Monoclinic PtCl2Br2 from first principles

The starting structure is a calculated one from the Open Quantum Materials Database.

Our DFT code relaxed the cell in rVV10, with our DFT code's soft PAW datasets, plane waves to 420 eV, Gaussian smearing of 0.02 eV. That geometry also served for the hybrid PBE0 (VASP). A copy was also relaxed with the machine-learned potential PET-OMat-S+D3(BJ).

Computing times, on virtual CPUs of a shared AMD EPYC server
Method | k-points | One run
rVV10 (our DFT code) | 5×7×5 | 22 s on 1 CPU
r2SCAN+D3(BJ) (our DFT code) | 5×7×5 | 24 s on 1 CPU
PBE0 (VASP) | 3×4×3 | not given
HSE06+D3(BJ) (our DFT code) | 3×4×3 | 38 s on 1 CPU
RPA@r2SCAN (VASP) | n/a | not given
PET-OMat-S+D3(BJ) | n/a | under 1 s on 1 CPU
One run is the wall time to compute the 5-atom cell from scratch, at fixed geometry with those k-points, plus any analysis of its bands, orbitals and charges, which differs between methods. Semilocal runs correct the energies, forces and stresses of HSE06+D3(BJ) (our DFT code) for a coarse k-mesh, and a single run's time leaves them out. The RPA's time for a cell covers about twenty starts of its program, on the primitive cell and several k-meshes, which count as one run.

The PBE0 k-mesh misses a band edge, which was reached by a step of 0.28 eV along the rVV10 bands. Spin-orbit coupling is left out of the properties listed below, though the crystal holds Pt. The formation energy's elemental references include the Br2 molecule. PBE0 is a global hybrid on PBE. PBE0 typically makes a semiconductor's gap 0.5 eV too wide. The geometry comes from the rVV10 functional, which tends to make lattice constants too large, by up to about 3%.

{"space_group": "P2/m (No. 10)", "abc_angstrom": [5.634, 3.776, 5.818], "angles": [90, 93.07, 90], "sites": [["Cl", "2m", 0.2975, 0, 0.3031], ["Br", "2n", 0.7855, 0.5, 0.1972], ["Pt", "1a", 0, 0, 0]]}

Band gap (eV): rVV10 gives 0.39, PBE0 gives 2.11
Formation energy (eV/atom): rVV10 gives −0.591, PET-OMat-S+D3(BJ) gives −0.624
Volume per atom (Å³): rVV10 gives 24.72, PET-OMat-S+D3(BJ) gives 23.93
Bulk modulus (GPa): rVV10 gives 33, PET-OMat-S+D3(BJ) gives 28
Harmonic-mean electron mass (m_e): rVV10 gives 0.456

In rVV10 the gap is indirect; the valence edge is mainly Br p, Cl p and Pt d; the conduction edge is mainly Br p and Pt d. VdW-DF2 in the program VASP disagrees on the volume per atom, giving 26.81 Å³.

At 0 K, rVV10 finds no imaginary vibration at the zone centre. r2SCAN+D3(BJ) in our DFT code and the hybrid HSE06+D3(BJ) in our DFT code relax the crystal into a higher symmetry, or very nearly so. The RPA's numerical error is about 5 meV per atom in a crystal with a clear gap and 15 in one without, or at times three times that, so it doesn't resolve smaller differences. In RPA@r2SCAN (VASP), at the rVV10 geometry and so with some strain energy, this crystal's formation energy from the elements is −0.408 eV/atom.